Relaxed structures: SrRuTeO6

Hydrostatic pressure was applied to SrRuTeO6. The atoms and the lattice relaxed at each pressure.

SrRuTeO6 (P312), spin-polarized, relaxed in optB88-vdW (VASP):
{"group": "P312", "cell": {"a": 5.298, "c": 5.326}, "sites": [["O", "6l", 0.0003, 0.374, 0.7057], ["Ru", "1d", "1/3", "2/3", 0.5], ["Sr", "1a", 0, 0, 0], ["Te", "1f", "2/3", "1/3", 0.5]]}

SrRuTeO6 (P312), spin-polarized, relaxed in vdW-DF2 (VASP):
{"group": "P312", "cell": {"a": 5.411, "c": 5.4}, "sites": [["O", "6l", 0.0015, 0.3747, 0.7059], ["Ru", "1d", "1/3", "2/3", 0.5], ["Sr", "1a", 0, 0, 0], ["Te", "1f", "2/3", "1/3", 0.5]]}

SrRuTeO6 (P312), spin-polarized, relaxed in r2SCAN+D3(BJ) (our DFT code):
{"group": "P312", "cell": {"a": 5.232, "c": 5.317}, "sites": [["O", "6l", 0.383, 0.007, 0.7051], ["Ru", "1d", "1/3", "2/3", 0.5], ["Sr", "1a", 0, 0, 0], ["Te", "1f", "2/3", "1/3", 0.5]]}

SrRuTeO6 (P312), spin-polarized, relaxed in TPSSh (VASP):
{"group": "P312", "cell": {"a": 5.253, "c": 5.405}, "sites": [["O", "6l", 0.3834, 0.008, 0.7024], ["Ru", "1d", "1/3", "2/3", 0.5], ["Sr", "1a", 0, 0, 0], ["Te", "1f", "2/3", "1/3", 0.5]]}

SrRuTeO6 (P312), at 5 GPa, spin-polarized, relaxed in HSE06 (our DFT code):
{"group": "P312", "cell": {"a": 5.181, "c": 5.2}, "sites": [["O", "6l", 0.3842, 0.008, 0.7075], ["Ru", "1d", "1/3", "2/3", 0.5], ["Sr", "1a", 0, 0, 0], ["Te", "1f", "2/3", "1/3", 0.5]]}

SrRuTeO6 (P312), at 5 GPa, spin-polarized, relaxed in PBEsol (our DFT code):
{"group": "P312", "cell": {"a": 5.201, "c": 5.147}, "sites": [["O", "6l", 0.3736, 0, 0.7099], ["Ru", "1d", "1/3", "2/3", 0.5], ["Sr", "1a", 0, 0, 0], ["Te", "1f", "2/3", "1/3", 0.5]]}

SrRuTeO6 (P312), at 5 GPa, spin-polarized, relaxed in r2SCAN (our DFT code):
{"group": "P312", "cell": {"a": 5.205, "c": 5.175}, "sites": [["O", "6l", 0.3835, 0.0069, 0.7104], ["Ru", "1d", "1/3", "2/3", 0.5], ["Sr", "1a", 0, 0, 0], ["Te", "1f", "2/3", "1/3", 0.5]]}

SrRuTeO6 (P312), at 5 GPa, spin-polarized, relaxed in optB88-vdW (VASP):
{"group": "P312", "cell": {"a": 5.261, "c": 5.134}, "sites": [["O", "6l", 0.3756, 0.0005, 0.7129], ["Ru", "1d", "1/3", "2/3", 0.5], ["Sr", "1a", 0, 0, 0], ["Te", "1f", "2/3", "1/3", 0.5]]}

SrRuTeO6 (P312), at 5 GPa, spin-polarized, relaxed in vdW-DF2 (VASP):
{"group": "P312", "cell": {"a": 5.365, "c": 5.192}, "sites": [["O", "6l", 0.3765, 0.0004, 0.7137], ["Ru", "1d", "1/3", "2/3", 0.5], ["Sr", "1a", 0, 0, 0], ["Te", "1f", "2/3", "1/3", 0.5]]}

SrRuTeO6 (P312), at 5 GPa, spin-polarized, relaxed in r2SCAN+D3(BJ) (our DFT code):
{"group": "P312", "cell": {"a": 5.198, "c": 5.135}, "sites": [["O", "6l", 0.3838, 0.007, 0.7119], ["Ru", "1d", "1/3", "2/3", 0.5], ["Sr", "1a", 0, 0, 0], ["Te", "1f", "2/3", "1/3", 0.5]]}

SrRuTeO6 (P312), at 10 GPa, spin-polarized, relaxed in HSE06 (our DFT code):
{"group": "P312", "cell": {"a": 5.153, "c": 5.047}, "sites": [["O", "6l", 0.3848, 0.0079, 0.7133], ["Ru", "1d", "1/3", "2/3", 0.5], ["Sr", "1a", 0, 0, 0], ["Te", "1f", "2/3", "1/3", 0.5]]}

SrRuTeO6 (P312), at 10 GPa, spin-polarized, relaxed in PBEsol (our DFT code):
{"group": "P312", "cell": {"a": 5.175, "c": 4.985}, "sites": [["O", "6l", 0.3756, 0.0005, 0.7164], ["Ru", "1d", "1/3", "2/3", 0.5], ["Sr", "1a", 0, 0, 0], ["Te", "1f", "2/3", "1/3", 0.5]]}

SrRuTeO6 (P312), at 10 GPa, spin-polarized, relaxed in r2SCAN (our DFT code):
{"group": "P312", "cell": {"a": 5.179, "c": 5.017}, "sites": [["O", "6l", 0.3846, 0.0069, 0.7165], ["Ru", "1d", "1/3", "2/3", 0.5], ["Sr", "1a", 0, 0, 0], ["Te", "1f", "2/3", "1/3", 0.5]]}

SrRuTeO6 (P312), at 10 GPa, spin-polarized, relaxed in optB88-vdW (VASP):
{"group": "P312", "cell": {"a": 5.235, "c": 4.969}, "sites": [["O", "6l", 0.3783, 0.0012, 0.7198], ["Ru", "1d", "1/3", "2/3", 0.5], ["Sr", "1a", 0, 0, 0], ["Te", "1f", "2/3", "1/3", 0.5]]}

SrRuTeO6 (P312), at 10 GPa, spin-polarized, relaxed in vdW-DF2 (VASP):
{"group": "P312", "cell": {"a": 5.332, "c": 5.021}, "sites": [["O", "6l", 0.3789, 0.0014, 0.7203], ["Ru", "1d", "1/3", "2/3", 0.5], ["Sr", "1a", 0, 0, 0], ["Te", "1f", "2/3", "1/3", 0.5]]}

SrRuTeO6 (P312), at 10 GPa, spin-polarized, relaxed in r2SCAN+D3(BJ) (our DFT code):
{"group": "P312", "cell": {"a": 5.173, "c": 4.98}, "sites": [["O", "6l", 0.385, 0.0069, 0.7181], ["Ru", "1d", "1/3", "2/3", 0.5], ["Sr", "1a", 0, 0, 0], ["Te", "1f", "2/3", "1/3", 0.5]]}

SrRuTeO6 (P312), at 20 GPa, spin-polarized, relaxed in HSE06 (our DFT code):
{"group": "P312", "cell": {"a": 5.115, "c": 4.794}, "sites": [["O", "6l", 0.3867, 0.0076, 0.7234], ["Ru", "1d", "1/3", "2/3", 0.5], ["Sr", "1a", 0, 0, 0], ["Te", "1f", "2/3", "1/3", 0.5]]}

SrRuTeO6 (P312), at 20 GPa, spin-polarized, relaxed in PBEsol (our DFT code):
{"group": "P312", "cell": {"a": 5.142, "c": 4.709}, "sites": [["O", "6l", 0.3809, 0.0013, 0.729], ["Ru", "1d", "1/3", "2/3", 0.5], ["Sr", "1a", 0, 0, 0], ["Te", "1f", "2/3", "1/3", 0.5]]}

SrRuTeO6 (P312), at 20 GPa, spin-polarized, relaxed in r2SCAN (our DFT code):
{"group": "P312", "cell": {"a": 5.142, "c": 4.758}, "sites": [["O", "6l", 0.3872, 0.0068, 0.7273], ["Ru", "1d", "1/3", "2/3", 0.5], ["Sr", "1a", 0, 0, 0], ["Te", "1f", "2/3", "1/3", 0.5]]}

SrRuTeO6 (P312), at 20 GPa, spin-polarized, relaxed in optB88-vdW (VASP):
{"group": "P312", "cell": {"a": 5.199, "c": 4.702}, "sites": [["O", "6l", 0.3826, 0.0019, 0.7313], ["Ru", "1d", "1/3", "2/3", 0.5], ["Sr", "1a", 0, 0, 0], ["Te", "1f", "2/3", "1/3", 0.5]]}

SrRuTeO6 (P312), at 20 GPa, spin-polarized, relaxed in vdW-DF2 (VASP):
{"group": "P312", "cell": {"a": 5.284, "c": 4.752}, "sites": [["O", "6l", 0.3829, 0.0026, 0.7313], ["Ru", "1d", "1/3", "2/3", 0.5], ["Sr", "1a", 0, 0, 0], ["Te", "1f", "2/3", "1/3", 0.5]]}

SrRuTeO6 (P312), at 20 GPa, spin-polarized, relaxed in r2SCAN+D3(BJ) (our DFT code):
{"group": "P312", "cell": {"a": 5.138, "c": 4.726}, "sites": [["O", "6l", 0.3875, 0.0068, 0.7286], ["Ru", "1d", "1/3", "2/3", 0.5], ["Sr", "1a", 0, 0, 0], ["Te", "1f", "2/3", "1/3", 0.5]]}

SrRuTeO6 (P312), at 20 GPa, spin-polarized, relaxed in TPSSh (VASP):
{"group": "P312", "cell": {"a": 5.149, "c": 4.784}, "sites": [["O", "6l", 0.3873, 0.0078, 0.7267], ["Ru", "1d", "1/3", "2/3", 0.5], ["Sr", "1a", 0, 0, 0], ["Te", "1f", "2/3", "1/3", 0.5]]}
